Relaxed structures: Ge3Si

Biaxial strain was applied to Ge3Si in the (0001) plane. Positive strain is tensile. The atoms and the rest of the lattice relaxed, so that the only stress is the imposed one.

Ge3Si (P3m1), -0.75% biaxial strain in the (0001) plane, relaxed in PBEsol (GPAW):
{"group": "P3m1", "cell": {"a": 3.936, "c": 13.048}, "sites": [["Ge", "1a", 0, 0, 0.4045], ["Ge", "1a", 0, 0, 0.5921], ["Ge", "1a", 0, 0, 0.912], ["Ge", "1b", "1/3", "2/3", 0.6573], ["Ge", "1b", "1/3", "2/3", 0.8464], ["Ge", "1c", "2/3", "1/3", 0.3387], ["Si", "1a", 0, 0, 0.0962], ["Si", "1c", "2/3", "1/3", 0.1528]]}

Ge3Si (P3m1), -1.5% biaxial strain in the (0001) plane, relaxed in PBEsol (GPAW):
{"group": "P3m1", "cell": {"a": 3.906, "c": 13.085}, "sites": [["Ge", "1a", 0, 0, 0.4049], ["Ge", "1a", 0, 0, 0.5917], ["Ge", "1a", 0, 0, 0.9124], ["Ge", "1b", "1/3", "2/3", 0.6577], ["Ge", "1b", "1/3", "2/3", 0.846], ["Ge", "1c", "2/3", "1/3", 0.3383], ["Si", "1a", 0, 0, 0.0959], ["Si", "1c", "2/3", "1/3", 0.1532]]}

Ge3Si (P3m1), -2.25% biaxial strain in the (0001) plane, relaxed in PBEsol (GPAW):
{"group": "P3m1", "cell": {"a": 3.876, "c": 13.124}, "sites": [["Ge", "1a", 0, 0, 0.4053], ["Ge", "1a", 0, 0, 0.5913], ["Ge", "1a", 0, 0, 0.9128], ["Ge", "1b", "1/3", "2/3", 0.6581], ["Ge", "1b", "1/3", "2/3", 0.8456], ["Ge", "1c", "2/3", "1/3", 0.3379], ["Si", "1a", 0, 0, 0.0956], ["Si", "1c", "2/3", "1/3", 0.1535]]}

Ge3Si (P3m1), -2.25% biaxial strain in the (0001) plane, other dimensions held, relaxed in PBEsol (GPAW):
{"group": "P3m1", "cell": {"a": 3.876, "c": 13.009}, "sites": [["Ge", "1a", 0, 0, 0.405], ["Ge", "1a", 0, 0, 0.5916], ["Ge", "1a", 0, 0, 0.9125], ["Ge", "1b", "1/3", "2/3", 0.6579], ["Ge", "1b", "1/3", "2/3", 0.8458], ["Ge", "1c", "2/3", "1/3", 0.3382], ["Si", "1a", 0, 0, 0.0959], ["Si", "1c", "2/3", "1/3", 0.1532]]}
